Relaxed structures: Cd3Zn2S3Se2

One point defect at a time was put into Cd3Zn2S3Se2: S vacancy (next to 4 Cd); Se vacancy (next to 3 Cd and 1 Zn); Cd vacancy (site 1 of 3). The perfect cell has 30 atoms. Its lattice was held, and the atoms relaxed.

Cd3Zn2S3Se2 (Cm), relaxed in r2SCAN:
{"group": "Cm", "cell": {"a": 7.066, "b": 4.08, "c": 17.01, "beta": 97.96}, "sites": [["Cd", "2a", 0.1009, 0.5, 0.8032], ["Cd", "2a", 0.3011, 0.5, 0.4035], ["Cd", "2a", 0.3995, 0, 0.1984], ["S", "2a", 0.0481, 0, 0.1444], ["S", "2a", 0.3515, 0.5, 0.5544], ["S", "2a", 0.4495, 0, 0.3487], ["Se", "2a", 0.1533, 0.5, 0.9597], ["Se", "2a", 0.2459, 0, 0.7381], ["Zn", "2a", 0.0023, 0, 0.0065], ["Zn", "2a", 0.1978, 0, 0.5931]]}

Cd3Zn2S3Se2 (Cm), relaxed in PBEsol:
{"group": "Cm", "cell": {"a": 7.013, "b": 4.049, "c": 16.866, "beta": 97.97}, "sites": [["Cd", "2a", 0.1005, 0.5, 0.8014], ["Cd", "2a", 0.1989, 0, 0.5966], ["Cd", "2a", 0.3991, 0, 0.1968], ["S", "2a", 0.0505, 0.5, 0.6511], ["S", "2a", 0.1485, 0, 0.4457], ["S", "2a", 0.4517, 0.5, 0.8551], ["Se", "2a", 0.2541, 0.5, 0.2619], ["Se", "2a", 0.3467, 0, 0.0404], ["Zn", "2a", 0.3024, 0.5, 0.4075], ["Zn", "2a", 0.4977, 0.5, 0.9934]]}

A neutral S vacancy (next to 4 Cd) in Cd3Zn2S3Se2 (Cm), 30-atom cell, relaxed in r2SCAN:
29
Lattice="-6.1195 -3.5331 0 -6.1195 3.5331 0 2.0398 -1.1777 -16.8461" pbc="T T T"
Se -4.051 -2.341 -16.217
Se -6.117 1.146 -16.217
Se -2.062 1.19 -16.197
Cd -4.074 -2.353 -13.543
Cd -6.119 1.171 -13.543
Cd -2.046 1.181 -13.508
Se -8.158 0.014 -12.375
Se -4.091 -0.008 -12.375
Se 0.01 -0.006 -12.391
Zn -8.157 -0.006 -9.898
Zn -4.074 0.001 -9.898
Zn -0.011 0.006 -9.912
S -6.152 -1.198 -9.187
S -2.038 -1.139 -9.187
S -4.05 2.338 -9.197
Cd -6.396 -1.344 -6.596
Cd -2.034 -0.855 -6.596
Cd -3.841 2.218 -6.611
S -4.077 -2.347 -5.9
S -6.125 1.171 -5.9
Cd -2.033 1.174 -3.929
Cd -4.077 -2.356 -3.337
Cd -6.118 1.175 -3.337
S -8.158 -0.116 -2.566
S -3.978 0.057 -2.566
S -0.092 0.053 -2.563
Zn -8.161 -0.059 -0.213
Zn -4.029 0.031 -0.213
Zn -0.04 0.023 -0.21

A neutral S vacancy (next to 4 Cd) in Cd3Zn2S3Se2 (Cm), 30-atom cell, relaxed in PBEsol:
29
Lattice="-6.0738 -3.5067 0 -6.0738 3.5067 0 2.0246 -1.1689 -16.7029" pbc="T T T"
Se -4.02 -2.322 -16.081
Se -6.073 1.136 -16.081
Se -2.05 1.184 -16.058
Cd -4.043 -2.335 -13.43
Cd -6.073 1.162 -13.43
Cd -2.032 1.173 -13.391
Se -8.097 0.015 -12.267
Se -4.062 -0.009 -12.267
Se 0.011 -0.006 -12.284
Zn -8.097 -0.002 -9.8
Zn -4.046 0 -9.8
Zn -0.003 0.002 -9.813
S -6.105 -1.19 -9.101
S -2.022 -1.131 -9.101
S -4.018 2.32 -9.106
Cd -6.35 -1.333 -6.531
Cd -2.02 -0.847 -6.531
Cd -3.789 2.188 -6.537
S -4.047 -2.334 -5.855
S -6.076 1.165 -5.855
Cd -2.023 1.168 -3.914
Cd -4.05 -2.336 -3.317
Cd -6.075 1.169 -3.317
S -8.1 -0.117 -2.558
S -3.948 0.06 -2.558
S -0.099 0.057 -2.557
Zn -8.102 -0.059 -0.217
Zn -4 0.032 -0.217
Zn -0.042 0.024 -0.215

A neutral Se vacancy (next to 3 Cd and 1 Zn) in Cd3Zn2S3Se2 (Cm), 30-atom cell, relaxed in r2SCAN:
29
Lattice="-6.1195 -3.5331 0 -6.1195 3.5331 0 2.0398 -1.1777 -16.8461" pbc="T T T"
Se -4.079 -2.343 -16.085
Se -6.109 1.171 -16.085
Se -2.05 1.171 -16.085
Cd -4.08 -1.785 -13.389
Cd -5.626 0.893 -13.389
Cd -2.534 0.893 -13.389
Se -8.16 0 -12.627
Se 0 0 -12.627
Zn -8.159 0.001 -10.221
Zn -0.001 0 -10.221
Zn -4.079 0 -9.705
S -6.1 -1.166 -9.431
S -2.059 -1.167 -9.43
S -4.081 2.333 -9.431
Cd -10.202 -1.164 -6.831
Cd -6.133 -1.183 -6.831
Cd -2.021 -1.189 -6.83
S -4.079 -2.348 -5.911
S -6.111 1.173 -5.895
S -2.046 1.173 -5.911
Cd -4.08 -2.355 -3.325
Cd -6.12 1.178 -3.3
Cd -2.041 1.178 -3.325
S -6.12 -3.524 -2.41
S -8.167 -0.004 -2.41
S -4.074 -0.003 -2.409
Zn -8.151 0.005 -0.041
Zn -4.088 0.005 -0.041
Zn -6.119 3.523 -0.041

A neutral Se vacancy (next to 3 Cd and 1 Zn) in Cd3Zn2S3Se2 (Cm), 30-atom cell, relaxed in PBEsol:
29
Lattice="-6.0738 -3.5067 0 -6.0738 3.5067 0 2.0246 -1.1689 -16.7029" pbc="T T T"
Se -4.049 -2.325 -15.936
Se -6.063 1.162 -15.936
Se -2.036 1.162 -15.936
Cd -4.05 -1.769 -13.264
Cd -5.581 0.885 -13.264
Cd -2.518 0.885 -13.264
Se -8.099 0 -12.527
Se 0 0 -12.527
Zn -8.099 0.001 -10.125
Zn -0.001 0 -10.125
Zn -4.049 0 -9.65
S -6.06 -1.16 -9.352
S -2.038 -1.161 -9.35
S -4.05 2.322 -9.352
Cd -10.125 -1.16 -6.777
Cd -6.083 -1.171 -6.777
Cd -2.009 -1.178 -6.774
S -4.048 -2.333 -5.863
S -2.028 1.166 -5.863
S -6.067 1.165 -5.846
Cd -4.05 -2.337 -3.304
Cd -6.076 1.17 -3.277
Cd -2.026 1.169 -3.304
S -6.074 -3.497 -2.392
S -8.107 -0.005 -2.392
S -4.043 -0.003 -2.392
Zn -8.09 0.005 -0.039
Zn -4.058 0.005 -0.04
Zn -6.074 3.497 -0.039

A neutral Cd vacancy (site 1 of 3) in Cd3Zn2S3Se2 (Cm), 30-atom cell, spin-polarized, relaxed in r2SCAN:
29
Lattice="-6.1195 -3.5331 0 -6.1195 3.5331 0 2.0398 -1.1777 -16.8461" pbc="T T T"
Se -4.074 -2.353 -16.201
Se -6.119 1.172 -16.201
Se -2.043 1.18 -16.197
Cd -4.075 -2.355 -13.575
Cd -6.118 1.173 -13.575
Cd -2.041 1.179 -13.571
Se -8.157 0 -12.426
Se -4.079 -0.002 -12.426
Se 0.003 -0.002 -12.434
Zn -8.16 -0.001 -9.938
Zn -4.079 0.001 -9.938
Zn -0.002 0.001 -9.942
S -6.121 -1.178 -9.31
S -2.04 -1.176 -9.31
S -4.08 2.356 -9.31
Cd -6.181 -1.213 -6.7
Cd -2.04 -1.107 -6.7
Cd -4.022 2.322 -6.7
S -4.08 -2.354 -5.861
S -6.121 1.178 -5.861
S -2.042 1.179 -5.744
Cd -4.08 -2.353 -3.283
Cd -6.122 1.177 -3.283
S -8.161 -0.113 -2.504
S -3.982 0.058 -2.504
S -0.096 0.055 -2.503
Zn -8.159 -0.01 -0.238
Zn -4.071 0.005 -0.238
Zn -0.007 0.004 -0.238

A neutral Cd vacancy (site 1 of 3) in Cd3Zn2S3Se2 (Cm), 30-atom cell, spin-polarized, relaxed in PBEsol:
29
Lattice="-6.0738 -3.5067 0 -6.0738 3.5067 0 2.0246 -1.1689 -16.7029" pbc="T T T"
Se -4.046 -2.336 -16.07
Se -6.074 1.165 -16.07
Se -2.028 1.171 -16.07
Cd -4.045 -2.337 -13.466
Cd -6.072 1.165 -13.466
Cd -2.026 1.17 -13.465
Se -8.096 0 -12.321
Se -4.048 -0.002 -12.321
Se 0.003 -0.002 -12.327
Zn -8.099 -0.001 -9.84
Zn -4.049 0.001 -9.84
Zn -0.001 0.001 -9.845
S -6.075 -1.17 -9.22
S -2.024 -1.168 -9.22
S -4.049 2.338 -9.221
Cd -6.142 -1.208 -6.632
Cd -2.025 -1.091 -6.632
Cd -3.983 2.3 -6.633
S -4.05 -2.338 -5.808
S -6.074 1.169 -5.808
S -2.026 1.17 -5.655
Cd -4.051 -2.337 -3.244
Cd -6.075 1.17 -3.244
S -8.099 -0.133 -2.508
S -3.935 0.067 -2.508
S -0.116 0.067 -2.507
Zn -8.098 -0.004 -0.252
Zn -4.046 0.002 -0.252
Zn -0.004 0.002 -0.252
